Ti2Nb3Ru5 (P4/mmm)

The starting structure is that of NbRu (Pm-3m), with 2/5 of the Nb replaced by Ti in one ordered arrangement.

How was it computed?
The geometry is from r2SCAN (our DFT code, 500 eV cutoff) under symmetry constraints. Values from the hybrid HSE06 (our DFT code) and PBEsol (our DFT code) follow a separate relaxation.

Computing times, on virtual CPUs of a shared AMD EPYC server
Method | k-points | One run
r2SCAN (our DFT code) | 11×11×2 | 58 s on 1 CPU
r2SCAN (VASP) | 11×11×2 | not given
PBEsol (our DFT code) | 11×11×2 | 33 s on 1 CPU
TM (VASP) | 11×11×2 | not given
r2SCAN (our DFT code, second run) | 11×11×2 | 42 s on 2 CPUs
HSE06 (our DFT code) | 10×10×2 | 68 s on 6 CPUs
HISS (our DFT code) | 10×10×2 | 72 s on 6 CPUs
One run is the wall time to compute the 10-atom cell from scratch, at fixed geometry with those k-points, plus any analysis of its bands, orbitals and charges, which differs between methods.

HSE06 tends to make a metal's bands too wide and its moments too large, so a GGA is often nearer to measurement. The density of states is a broadened average over interpolated bands, and can be 20% or more from the value at the Fermi level itself. The k-mesh alone can make changes of about 3% in the density of states, so its trend here is hardly resolved.

Where are the atoms?
The crystal is tetragonal (P4/mmm). Its primitive cell in extended XYZ format, in Å:
10
Lattice="0 2.178 -2.178 0 2.178 2.178 16.0181 0 0" pbc="T T T"
Ti 4.84 0 0
Ti 11.178 0 0
Nb 14.356 0 0
Nb 1.662 0 0
Nb 8.009 0 0
Ru 0 2.178 0
Ru 3.328 2.178 0
Ru 6.341 2.178 0
Ru 9.677 2.178 0
Ru 12.69 2.178 0

What is known of its stability?
At 0 K, PBEsol finds no imaginary vibration at the zone centre, though HSE06 finds it unstable, with imaginary vibration at the zone centre (down to 118i cm⁻¹).

What does the calculation predict?
Property | r2SCAN | HSE06 | PBEsol
Formation energy (eV/atom) | −0.484 | −0.601 | −0.413
Volume per atom (Å³) | 15.20 | 14.97 | 14.91
Bulk modulus (GPa) | n/a | n/a | 247
Density of states at E_F (states/eV per atom) | 0.88 | 0.69 | 0.91

It has no band gap in r2SCAN, and the states at the Fermi level are mainly Nb d and Ru d. It has none in HSE06 or HISS either. The machine-learned potential PET-MAD-S 1.6 disagrees on the bulk modulus, giving 177 GPa. The hybrid HISS in our DFT code disagrees on the density of states at E_F, giving 0.45 states/eV per atom.